Relaxed structures from a DFT study of Br on O's site in HfO2 (P21/c)

They can include metastable forms and reference structures, such as a clean host or a free molecule. Learned potentials proposed many of the starting structures, and made any amorphous part.

A periodic cell (BrHf24O47, net moment 1 μB), relaxed in HSE06:
72
Lattice="5.9776 -5.1817 -5.2301 5.9776 5.1817 -5.2301 3.3847 0 10.4407" pbc="T T T"
O 8.51 0.887 -7.069
Hf 10.252 -0.192 -6.762
Hf 7.306 -2.807 -6.359
Hf 7.312 2.35 -6.347
O 9.019 -1.689 -6.039
O 10.647 1.283 -5.261
O 6.213 3.914 -5.16
O 6.239 -1.292 -5.088
O 11.335 -1.271 -5.135
O 8.146 -3.654 -4.672
O 7.986 1.736 -4.446
Hf 9.759 -2.396 -4.196
Hf 9.677 2.793 -4.088
Hf 6.855 0.217 -3.7
Hf 11.958 0.2 -3.74
O 8.556 -0.888 -3.426
O 5.323 -3.848 -2.756
O 10.405 1.315 -2.711
O 5.293 1.355 -2.747
O 10.877 -1.353 -2.527
O 5.714 -1.281 -2.456
O 5.828 3.865 -2.544
Br 8.152 -3.501 -2.082
O 12.738 0.829 -1.852
O 2.513 0.936 -1.932
O 7.659 0.971 -1.895
Hf 14.45 -0.228 -1.59
Hf 4.161 -0.156 -1.528
Hf 9.296 -0.226 -1.532
Hf 6.46 2.399 -1.129
Hf 6.177 -2.682 -0.908
O 2.999 -1.68 -0.786
O 8.175 3.53 -0.781
O 7.933 -1.385 -0.571
O 4.922 1.296 -0.178
O 10.006 1.22 -0.116
O 10.45 -1.312 0.077
O 5.207 -1.193 0.192
O 7.248 1.691 0.738
O 7.131 -3.424 0.826
O 12.329 1.669 0.787
Hf 8.866 -2.34 1.077
Hf 8.925 2.792 1.083
Hf 0.837 0.171 1.405
Hf 6.105 0.22 1.485
Hf 11.132 0.182 1.513
O 12.853 -0.894 1.796
O 7.714 4.285 1.778
O 2.555 -0.887 1.923
O 7.713 -0.942 1.935
O 4.62 1.273 2.416
O 9.534 -3.845 2.457
O 9.566 1.318 2.482
O 4.991 -1.409 2.74
O 10.052 -1.324 2.699
O 10.04 3.844 2.691
O 6.818 0.873 3.407
Hf 3.566 -0.382 3.725
Hf 8.483 -0.242 3.73
Hf 5.627 -2.892 4.144
Hf 5.607 2.361 4.092
O 7.305 -1.745 4.45
O 7.3 3.46 4.389
O 9.114 -3.937 5.07
O 4.073 1.182 5.087
O 9.122 1.244 5.094
O 4.554 -1.336 5.343
O 6.342 1.709 5.977
Hf 8.03 -2.368 6.326
Hf 8.026 2.79 6.28
Hf 5.148 0.223 6.71
O 6.835 -0.884 7.023

A periodic cell (BrHf24O47, charge -1), relaxed in HSE06:
72
Lattice="5.9776 -5.1817 -5.2301 5.9776 5.1817 -5.2301 3.3847 0 10.4407" pbc="T T T"
O 8.517 0.891 -7.057
Hf 10.314 -0.179 -6.752
Hf 7.324 -2.815 -6.357
Hf 7.315 2.355 -6.336
O 9.035 -1.694 -6.051
O 10.608 1.288 -5.238
O 6.246 -1.284 -5.1
O 11.349 -1.314 -5.131
O 6.208 3.931 -5.145
O 8.147 -3.651 -4.677
O 7.968 1.763 -4.426
Hf 9.762 -2.392 -4.207
Hf 9.684 2.801 -4.082
Hf 11.976 0.2 -3.779
Hf 6.858 0.216 -3.701
O 8.575 -0.852 -3.454
O 5.252 -3.827 -2.776
O 5.283 1.326 -2.753
O 10.41 1.323 -2.708
O 5.801 3.796 -2.562
O 5.72 -1.298 -2.46
O 10.892 -1.341 -2.536
Br 8.205 -3.415 -2.122
O 12.738 0.834 -1.854
O 2.519 0.923 -1.934
O 7.651 0.947 -1.892
Hf 14.453 -0.216 -1.576
Hf 4.174 -0.182 -1.532
Hf 9.309 -0.228 -1.539
Hf 6.449 2.369 -1.124
Hf 6.195 -2.758 -0.919
O 2.995 -1.677 -0.779
O 8.182 3.446 -0.784
O 7.947 -1.377 -0.566
O 4.915 1.263 -0.175
O 10.007 1.214 -0.112
O 10.467 -1.306 0.073
O 5.222 -1.225 0.183
O 7.238 1.675 0.757
O 12.315 1.688 0.779
O 7.124 -3.373 0.859
Hf 8.874 -2.325 1.076
Hf 8.92 2.777 1.087
Hf 0.827 0.182 1.483
Hf 6.087 0.2 1.491
Hf 11.154 0.188 1.526
O 12.864 -0.884 1.781
O 7.736 4.303 1.76
O 2.541 -0.879 1.933
O 7.722 -0.926 1.935
O 4.635 1.282 2.415
O 9.539 -3.844 2.461
O 9.57 1.316 2.491
O 10.059 -1.325 2.695
O 10.039 3.845 2.7
O 4.955 -1.387 2.75
O 6.817 0.867 3.418
Hf 3.487 -0.361 3.734
Hf 8.488 -0.239 3.726
Hf 5.612 -2.883 4.134
Hf 5.604 2.362 4.085
O 7.298 -1.737 4.435
O 7.306 3.452 4.374
O 9.109 -3.921 5.079
O 4.055 1.195 5.094
O 9.121 1.244 5.094
O 4.531 -1.325 5.344
O 6.332 1.712 5.976
Hf 8.036 -2.363 6.311
Hf 8.03 2.789 6.278
Hf 5.142 0.221 6.708
O 6.83 -0.888 7.016

A periodic cell (BrHf24O47, net moment 1 μB), relaxed in HSE06:
72
Lattice="5.9776 -5.1817 -5.2301 5.9776 5.1817 -5.2301 3.3847 0 10.4407" pbc="T T T"
O 8.488 0.867 -7.041
Hf 10.198 -0.213 -6.777
Hf 7.271 -2.772 -6.301
Hf 7.309 2.38 -6.347
O 9.005 -1.713 -6.042
O 10.783 1.324 -5.357
O 6.234 3.925 -5.155
O 6.22 -1.258 -5.106
O 11.298 -1.231 -5.137
O 8.027 -3.468 -4.367
O 8.006 1.762 -4.408
Hf 9.771 -2.368 -4.152
Hf 9.734 2.789 -4.137
Hf 6.864 0.217 -3.716
Hf 11.977 0.251 -3.732
O 8.58 -0.861 -3.441
O 5.369 -3.803 -2.753
O 5.292 1.344 -2.745
O 10.361 1.294 -2.74
O 5.781 3.815 -2.563
O 5.732 -1.261 -2.52
O 10.895 -1.34 -2.527
O 7.553 0.781 -1.785
O 12.675 0.773 -1.806
O 2.447 0.897 -1.799
Hf 14.429 -0.215 -1.587
Hf 4.155 -0.123 -1.554
Hf 9.33 -0.222 -1.545
Br 7.415 -4.724 -1.187
Hf 6.485 2.379 -1.103
Hf 6.26 -2.517 -1.015
O 8.135 -1.786 -0.854
O 8.328 3.228 -0.897
O 3.042 -1.71 -0.825
O 10.002 1.208 -0.107
O 4.866 1.31 -0.135
O 10.449 -1.282 0.085
O 5.277 -1.14 0.08
O 12.314 1.7 0.79
O 7.163 1.805 0.821
O 7.011 -3.202 1.009
Hf 8.92 2.797 1.043
Hf 8.857 -2.367 1.092
Hf 0.868 0.165 1.427
Hf 11.116 0.203 1.5
Hf 6.026 0.273 1.518
O 7.833 -0.72 1.72
O 7.759 4.38 1.705
O 12.854 -0.855 1.775
O 2.668 -0.834 1.825
O 9.513 -3.823 2.484
O 4.447 1.339 2.502
O 9.573 1.353 2.485
O 5.206 -1.414 2.567
O 10.045 -1.334 2.715
O 10.033 3.86 2.696
O 6.719 0.835 3.443
Hf 3.729 -0.43 3.657
Hf 8.463 -0.203 3.674
Hf 5.577 -2.847 4.108
Hf 5.562 2.388 4.141
O 7.341 -1.765 4.363
O 7.32 3.425 4.368
O 9.116 -3.949 5.079
O 4.06 1.206 5.116
O 9.123 1.257 5.081
O 4.638 -1.305 5.366
O 6.319 1.749 6.04
Hf 8.007 -2.365 6.285
Hf 8.03 2.793 6.282
Hf 5.118 0.239 6.736
O 6.851 -0.836 7.001

A periodic cell (BrHf24O47, charge +1), relaxed in DD-RSH-CAM:
72
Lattice="5.9776 -5.1817 -5.2301 5.9776 5.1817 -5.2301 3.3847 0 10.4407" pbc="T T T"
O 8.489 0.872 -7.055
Hf 10.193 -0.201 -6.783
Hf 7.276 -2.768 -6.31
Hf 7.316 2.375 -6.349
O 9.002 -1.704 -6.032
O 10.781 1.33 -5.348
O 11.306 -1.229 -5.151
O 6.223 3.919 -5.171
O 6.208 -1.26 -5.099
O 8.03 -3.47 -4.388
O 8.002 1.759 -4.413
Hf 9.759 -2.365 -4.17
Hf 9.709 2.793 -4.132
Hf 6.864 0.214 -3.711
Hf 11.977 0.237 -3.732
O 8.576 -0.868 -3.427
O 5.37 -3.809 -2.765
O 5.303 1.345 -2.745
O 10.387 1.303 -2.725
O 5.773 3.816 -2.574
O 10.887 -1.351 -2.535
O 5.722 -1.257 -2.496
O 7.57 0.803 -1.792
O 12.702 0.758 -1.815
O 2.456 0.905 -1.818
Hf 14.453 -0.228 -1.602
Hf 9.329 -0.224 -1.549
Hf 4.149 -0.116 -1.544
Br 7.368 -4.709 -1.191
Hf 6.485 2.386 -1.131
Hf 6.249 -2.495 -0.978
O 8.382 3.257 -0.924
O 8.119 -1.772 -0.831
O 3.041 -1.701 -0.808
O 10.032 1.207 -0.115
O 4.896 1.321 -0.144
O 10.438 -1.291 0.085
O 5.265 -1.136 0.127
O 12.323 1.694 0.781
O 7.176 1.806 0.794
O 7.007 -3.21 1.02
Hf 8.941 2.786 1.038
Hf 8.852 -2.372 1.097
Hf 0.863 0.158 1.396
Hf 11.119 0.188 1.505
Hf 6.065 0.285 1.497
O 7.798 -0.744 1.74
O 7.766 4.363 1.695
O 12.847 -0.868 1.781
O 2.656 -0.812 1.839
O 9.535 -3.835 2.465
O 4.452 1.302 2.489
O 9.572 1.34 2.477
O 5.062 -1.423 2.662
O 10.02 -1.332 2.716
O 10.044 3.847 2.675
O 6.715 0.838 3.422
Hf 3.716 -0.361 3.688
Hf 8.462 -0.198 3.681
Hf 5.646 -2.899 4.12
Hf 5.578 2.404 4.137
O 7.342 -1.775 4.366
O 7.32 3.427 4.368
O 9.128 -3.948 5.06
O 4.052 1.203 5.094
O 9.13 1.255 5.077
O 4.613 -1.301 5.318
O 6.315 1.742 6.019
Hf 8.017 -2.371 6.294
Hf 8.029 2.789 6.275
Hf 5.142 0.231 6.734
O 6.853 -0.846 7.013

A periodic cell (BrHf24O47, net moment 1 μB), relaxed in DD-RSH-CAM:
72
Lattice="5.9776 -5.1817 -5.2301 5.9776 5.1817 -5.2301 3.3847 0 10.4407" pbc="T T T"
O 8.517 0.898 -7.081
Hf 10.25 -0.188 -6.763
Hf 7.311 -2.805 -6.358
Hf 7.315 2.354 -6.346
O 9.013 -1.679 -6.026
O 10.657 1.293 -5.265
O 6.202 3.913 -5.156
O 6.227 -1.292 -5.085
O 11.326 -1.269 -5.134
O 8.149 -3.657 -4.678
O 7.992 1.729 -4.457
Hf 9.759 -2.396 -4.198
Hf 9.673 2.79 -4.09
Hf 6.859 0.216 -3.701
Hf 11.962 0.2 -3.741
O 8.554 -0.887 -3.419
O 5.329 -3.851 -2.765
O 5.302 1.352 -2.751
O 10.415 1.313 -2.715
O 10.869 -1.35 -2.524
O 5.702 -1.278 -2.454
O 5.817 3.863 -2.544
Br 8.164 -3.489 -2.087
O 12.744 0.841 -1.865
O 2.519 0.946 -1.943
O 7.662 0.976 -1.905
Hf 14.444 -0.227 -1.591
Hf 4.157 -0.153 -1.527
Hf 9.294 -0.221 -1.532
Hf 6.463 2.4 -1.13
Hf 6.187 -2.675 -0.909
O 2.991 -1.669 -0.773
O 8.174 3.526 -0.77
O 7.937 -1.382 -0.563
O 4.929 1.299 -0.183
O 10.017 1.219 -0.118
O 10.44 -1.316 0.081
O 5.202 -1.198 0.195
O 7.252 1.681 0.727
O 7.135 -3.425 0.819
O 12.336 1.657 0.773
Hf 8.862 -2.339 1.081
Hf 8.92 2.786 1.085
Hf 0.839 0.165 1.402
Hf 6.106 0.218 1.484
Hf 11.137 0.179 1.515
O 12.846 -0.906 1.81
O 7.707 4.274 1.791
O 2.55 -0.895 1.934
O 7.707 -0.949 1.944
O 4.63 1.272 2.412
O 9.544 -3.847 2.455
O 9.578 1.317 2.479
O 4.978 -1.409 2.747
O 10.042 -1.321 2.704
O 10.028 3.845 2.694
O 6.827 0.885 3.392
Hf 3.561 -0.387 3.731
Hf 8.478 -0.239 3.729
Hf 5.63 -2.891 4.144
Hf 5.61 2.362 4.091
O 7.291 3.47 4.402
O 7.297 -1.734 4.462
O 9.126 -3.937 5.067
O 4.086 1.177 5.083
O 9.131 1.246 5.089
O 4.543 -1.34 5.347
O 6.35 1.697 5.964
Hf 8.025 -2.371 6.325
Hf 8.021 2.786 6.279
Hf 5.151 0.221 6.711
O 6.826 -0.895 7.038

A periodic cell (BrHf24O47, charge -1), relaxed in DD-RSH-CAM:
72
Lattice="5.9776 -5.1817 -5.2301 5.9776 5.1817 -5.2301 3.3847 0 10.4407" pbc="T T T"
O 8.523 0.902 -7.07
Hf 10.31 -0.176 -6.755
Hf 7.326 -2.814 -6.355
Hf 7.319 2.359 -6.337
O 9.029 -1.685 -6.039
O 10.624 1.298 -5.244
O 6.233 -1.284 -5.096
O 11.34 -1.312 -5.13
O 6.197 3.929 -5.14
O 8.15 -3.652 -4.684
O 7.976 1.754 -4.439
Hf 9.762 -2.391 -4.208
Hf 9.683 2.797 -4.084
Hf 11.981 0.2 -3.778
Hf 6.862 0.215 -3.703
O 8.574 -0.851 -3.447
O 5.258 -3.83 -2.784
O 5.293 1.322 -2.758
O 10.419 1.322 -2.712
O 5.787 3.794 -2.563
O 5.709 -1.296 -2.458
O 10.884 -1.337 -2.533
Br 8.218 -3.408 -2.128
O 12.745 0.846 -1.866
O 2.525 0.933 -1.945
O 7.654 0.952 -1.902
Hf 14.449 -0.215 -1.575
Hf 4.17 -0.179 -1.532
Hf 9.307 -0.223 -1.539
Hf 6.452 2.371 -1.125
Hf 6.203 -2.749 -0.921
O 2.988 -1.667 -0.767
O 8.183 3.438 -0.772
O 7.951 -1.373 -0.558
O 4.923 1.266 -0.181
O 10.017 1.214 -0.115
O 10.457 -1.31 0.077
O 5.217 -1.228 0.187
O 7.241 1.665 0.746
O 12.321 1.677 0.765
O 7.128 -3.374 0.851
Hf 8.87 -2.324 1.079
Hf 8.916 2.771 1.089
Hf 0.832 0.176 1.482
Hf 6.088 0.2 1.492
Hf 11.157 0.185 1.527
O 12.856 -0.895 1.794
O 7.729 4.292 1.773
O 2.537 -0.888 1.942
O 7.715 -0.932 1.945
O 4.645 1.284 2.411
O 9.548 -3.846 2.459
O 9.581 1.315 2.488
O 10.049 -1.322 2.7
O 10.027 3.846 2.704
O 4.94 -1.387 2.756
O 6.827 0.88 3.403
Hf 3.479 -0.364 3.74
Hf 8.483 -0.236 3.726
Hf 5.614 -2.881 4.134
Hf 5.605 2.362 4.084
O 7.289 -1.726 4.448
O 7.297 3.463 4.387
O 9.119 -3.921 5.075
O 4.067 1.19 5.092
O 9.131 1.247 5.089
O 4.519 -1.328 5.348
O 6.339 1.699 5.963
Hf 8.031 -2.366 6.311
Hf 8.025 2.785 6.278
Hf 5.144 0.218 6.709
O 6.82 -0.899 7.03

A periodic cell (BrHf24O47, net moment 1 μB), relaxed in DD-RSH-CAM:
72
Lattice="5.9776 -5.1817 -5.2301 5.9776 5.1817 -5.2301 3.3847 0 10.4407" pbc="T T T"
O 8.494 0.877 -7.053
Hf 10.195 -0.21 -6.777
Hf 7.276 -2.77 -6.302
Hf 7.312 2.382 -6.347
O 9 -1.703 -6.03
O 10.789 1.329 -5.359
O 6.223 3.921 -5.154
O 6.212 -1.261 -5.103
O 11.291 -1.229 -5.134
O 8.034 -3.478 -4.381
O 8.012 1.751 -4.42
Hf 9.769 -2.369 -4.153
Hf 9.731 2.787 -4.14
Hf 6.867 0.215 -3.715
Hf 11.977 0.251 -3.729
O 8.574 -0.872 -3.429
O 5.379 -3.804 -2.759
O 5.3 1.342 -2.749
O 10.37 1.294 -2.743
O 5.772 3.818 -2.56
O 5.722 -1.258 -2.516
O 10.885 -1.339 -2.522
O 7.56 0.792 -1.798
O 12.681 0.784 -1.817
O 2.453 0.907 -1.812
Hf 14.424 -0.213 -1.589
Hf 4.151 -0.119 -1.554
Hf 9.327 -0.218 -1.547
Br 7.41 -4.721 -1.188
Hf 6.487 2.38 -1.103
Hf 6.256 -2.505 -1.008
O 8.32 3.232 -0.882
O 8.125 -1.769 -0.839
O 3.033 -1.699 -0.814
O 10.012 1.209 -0.11
O 4.875 1.311 -0.138
O 10.44 -1.282 0.087
O 5.266 -1.139 0.082
O 12.321 1.692 0.778
O 7.168 1.792 0.809
O 7.016 -3.21 0.998
Hf 8.916 2.793 1.043
Hf 8.856 -2.368 1.092
Hf 0.871 0.159 1.416
Hf 11.12 0.201 1.5
Hf 6.033 0.267 1.518
O 7.829 -0.73 1.734
O 7.751 4.369 1.717
O 12.847 -0.865 1.787
O 2.664 -0.843 1.833
O 9.521 -3.825 2.48
O 4.463 1.336 2.495
O 9.583 1.35 2.482
O 5.203 -1.414 2.565
O 10.037 -1.332 2.72
O 10.023 3.861 2.7
O 6.726 0.845 3.43
Hf 3.732 -0.436 3.657
Hf 8.461 -0.2 3.675
Hf 5.58 -2.843 4.109
Hf 5.566 2.389 4.143
O 7.335 -1.755 4.375
O 7.313 3.436 4.381
O 9.126 -3.947 5.073
O 4.072 1.206 5.115
O 9.132 1.259 5.078
O 4.63 -1.308 5.372
O 6.327 1.739 6.028
Hf 8.004 -2.367 6.285
Hf 8.026 2.791 6.282
Hf 5.122 0.235 6.735
O 6.846 -0.845 7.014
